Crystal record: Li2BaI4 (C2/m)

This crystal was built from Li2CaI4 (C2/m) by replacing Ca by Ba. Relaxed with PBEsol (GPAW) in place of PBEsol (our DFT code), this cell has proportions that differ by 8%, so its geometry is uncertain.

Structure relaxed by HSE06 in our DFT code. Also run on that structure: G0W0@r2SCAN (VASP).

Computing times, on virtual CPUs of a shared AMD EPYC server
Method | k-points | One run
HSE06 (our DFT code) | 6×6×3 | 87 s on 4 CPUs
r2SCAN (our DFT code) | 6×6×3 | 1.7 min on 1 CPU
MS2 (GPAW) | 6×6×3 | not given
LC-ωPBE (our DFT code) | 4×4×2 | 53 s on 2 CPUs
G0W0@r2SCAN (VASP) | 4×4×2 | not given
evGW0@r2SCAN (VASP) | 2×2×1 | not given
G0W0+BSE (VASP) | 5×5×3 | not given
One run is the wall time to compute the 7-atom cell from scratch, at fixed geometry with those k-points, plus any analysis of its bands, orbitals and charges, which differs between methods. Semilocal runs correct the energies, forces and stresses of LC-ωPBE (our DFT code) for a coarse k-mesh, and a single run's time leaves them out. The time of a method with +BSE in its name includes its semilocal bands and screening, but not the run whose gap it borrows.

The G0W0@r2SCAN gap is rough, as its basis and k-mesh aren't fully converged. Spin-orbit coupling is left out of the properties listed below, though the crystal holds I. The formation energy's elemental references include the I2 molecule.

Property | Method and value
Band gap (eV) | HSE06 gives 4.98, G0W0@r2SCAN gives 6.34
Formation energy (eV/atom) | HSE06 gives −1.687
Volume per atom (Å³) | HSE06 gives 43.10

In HSE06 the gap is indirect. In GPAW, PBEsol gives a band gap of 3.39 eV (while in our DFT code it gives 3.70 eV) and a volume per atom of 38.01 Å³ (while in our DFT code it gives 39.75 Å³). The self-consistent evGW0@r2SCAN in the program VASP gives a band gap of 6.61 eV. LC-ωPBE typically makes a semiconductor's gap 4.5 eV too wide. The hybrid LC-ωPBE in our DFT code disagrees on the band gap, giving 9.87 eV. PBEsol in our DFT code disagrees on the volume per atom, giving 39.75 Å³. WC in the program GPAW has no result, as its relaxation didn't settle in 14 steps. Local-orbital vdW-DF-C09 in the program SIESTA has no result, as its relaxation didn't settle in 14 steps. Excitons were added by the Bethe-Salpeter equation (G0W0+BSE, in VASP), on r2SCAN bands moved rigidly to the gap of G0W0@r2SCAN. In tests, such excitons' binding energies lay 10 to 90% above those of published calculations. The ions are held still. In a polar crystal their screening weakens the real binding, at times severalfold if it is well under 1 eV. The equation's k-mesh and limited bands can put its refractive index 5% off, or 10% near the absorption edge. Too narrow a borrowed gap puts the excitons too low by as much, and an index too high. In G0W0+BSE, the lowest direct exciton's binding energy is 1.13 eV, the lowest bright exciton's energy is 5.28 eV and the mean refractive index at 589 nm is 1.83. The binding energy counts from the smallest direct gap, and that exciton is bright.

At 0 K, HSE06 finds no imaginary vibration at the zone centre, though PBEsol in our DFT code finds almost no stiffness against one strain.

The crystal is monoclinic (C2/m). Its primitive cell in fractional coordinates:
a, b, c = 8.129, 8.129, 7.946 Å; α, β, γ = 101.18°, 101.18°, 35.94°
Li 0.3201 0.3201 0.4223
Li 0.6799 0.6799 0.5777
Ba 0 0 0
I 0.1378 0.1378 0.4107
I 0.8622 0.8622 0.5893
I 0.3738 0.3738 0.1161
I 0.6262 0.6262 0.8839